Crystal record: Re3Cr3Pt2 (Amm2)

This crystal was built from Re3Mn3Pt2 (Amm2; itself made from Mn3Pt by substitution) by replacing Mn by Cr.

Method
Structure relaxed by PBEsol in the program VASP. Relaxed separately: the machine-learned potential PET-OMat-S.

Computing times, on virtual CPUs of a shared server
Method | k-points | One run
PBEsol (VASP) | 9×8×8 | 2.3 min on 4 CPUs
PET-OMat-S | n/a | under 1 s on 1 CPU
One run is the wall time to compute the 8-atom cell from scratch, at fixed geometry with those k-points, plus any analysis of its bands, orbitals and charges, which differs between methods.

The density of states is a broadened average over interpolated bands, and can be 20% or more from the value at the Fermi level itself. The properties listed below are for a state with no moment on Cr.

Structure
Orthorhombic, Amm2 (No. 38), with a = 4.256 Å, b = 5.435 Å, c = 9.376 Å
Cr 2b (1/2, 0, 0.846), 4d (0, 0.275, 0.419)
Re 4e (1/2, 0.240, 0.075), 2a (0, 0, 0.159)
Pt 2a (0, 0, 0.671), 2b (1/2, 0, 0.336)

Properties
Formation energy (eV/atom): PBEsol gives −0.120, PET-OMat-S gives −0.130
Volume per atom (Å³): PBEsol gives 13.55, PET-OMat-S gives 14.08
Bulk modulus (GPa): PET-OMat-S gives 258
Density of states at E_F (states/eV per atom): PBEsol gives 0.93

It has no band gap in PBEsol, and the states at the Fermi level are mainly Cr d and Re d.

Stability
At 0 K, PET-OMat-S finds no imaginary vibration in a supercell of 64 atoms.